Trigonal SrCuNiF6 from first principles

The starting structure is that of LiSrAlF6 (P-31c), with Al replaced by Ni, and Li replaced by Cu.

Method
VASP relaxed the atoms and the lattice in PBE+U, with PBE PAW potentials (F, Ni_pv, Cu, Sr_sv), a 520 eV cutoff, Gaussian smearing of 0.05 eV, U = 6.2 eV on Ni d and 5×5×2 k-points along the computed cell's own vectors. r2SCAN was run once at that geometry, with no U, from the same starting spins. The spins are collinear and spin–orbit coupling is left out, so no moment has an orbital part. An atom's moment is the part within a sphere round it, so the atoms' moments needn't add up to the cell's. In a test, such moments on V to Ni lay typically 0.2 to 0.4 μB from measured ordered moments. In a test, a search of spin orders like the one below ended with antiparallel spins for three in four known antiferromagnets, and with parallel ones for seven in eight ferromagnets.

Computing times, on virtual CPUs of a shared Intel Xeon server
Method | k-points | Work | Runs | Total CPU time
PBE+U (VASP) | 5×5×2 | 1 cell of 18 atoms, relaxed | 14 | 7.9 h
r2SCAN (VASP) | 5×5×2 | 1 cell of 18 atoms, fixed geometry | 1 | 4.4 h
A total includes any relaxation, mostly from another method's geometry, and further runs for band edges, spin states, other properties or references, whose cells and meshes can differ.

A machine-learned potential finds that the relaxed structure, once disturbed, distorts and gains about 11 meV per atom or more. In a metal, r2SCAN tends to overstate moments. The PBE+U formation energy is against the pure elements, each relaxed by the same method but with no U on Ni. It includes the fitted corrections of Wang et al. (2021) that the Materials Project uses: −0.462 eV for each F and −2.541 eV for each Ni. In a test on known compounds, such values lay typically 0.05 eV per atom from measured enthalpies, and over 0.18 in one case of ten. It doesn't show whether the crystal is stable against other compounds.

Results
Net spin moment of the 18-atom cell: PBE+U gives 2.00 μB, r2SCAN gives 2.00 μB
Formation energy: PBE+U gives −2.782 eV/atom
Volume: PBE+U gives 14.45 Å³ per atom

In PBE+U the state given has antiparallel spins that don't cancel, and no gap or one of under 0.1 eV. Its spins started with sizes of 3 μB on Ni and 1 μB on Cu. The crystal was first relaxed from a start with parallel spins, and two other patterns of signs were then tried at that geometry. The lower lay 3 meV per atom of Cu or Ni below the first state, so it was relaxed in its turn and is the one given. The first had parallel spins, with a net moment of 6.00 μB for this cell. So small a difference leaves the true order open. The relaxation kept the symmetry of the atoms and their starting spins. Any distortions of under 0.02 Å were then averaged out.

Structure
The crystal is trigonal (P-31c). Its 18-atom cell in fractional coordinates:
a, b, c = 5.347, 5.347, 10.503 Å; α, β, γ = 90°, 90°, 120°
F 0.366 0.0034 0.1432
F 0.634 0.6374 0.6432
F 0.3626 0.9966 0.6432
F 0.0034 0.366 0.6432
F 0.9966 0.634 0.3568
F 0.9966 0.3626 0.1432
F 0.6374 0.634 0.1432
F 0.6374 0.0034 0.3568
F 0.0034 0.6374 0.8568
F 0.366 0.3626 0.3568
F 0.634 0.9966 0.8568
F 0.3626 0.366 0.8568
Ni 0.6667 0.3333 0.25
Ni 0.3333 0.6667 0.75
Cu 0.3333 0.6667 0.25
Cu 0.6667 0.3333 0.75
Sr 0 0 0
Sr 0 0 0.5

Spin moments in μB, in the same order of atoms:
PBE+U: −0.02 −0.02 −0.02 −0.02 −0.02 −0.02 −0.02 −0.02 −0.02 −0.02 −0.02 −0.02 1.84 1.84 −0.74 −0.74 0.00 0.00
r2SCAN: 0.00 0.00 0.00 0.00 0.00 0.00 0.00 0.00 0.00 0.00 0.00 0.00 1.75 1.75 −0.77 −0.77 0.00 0.00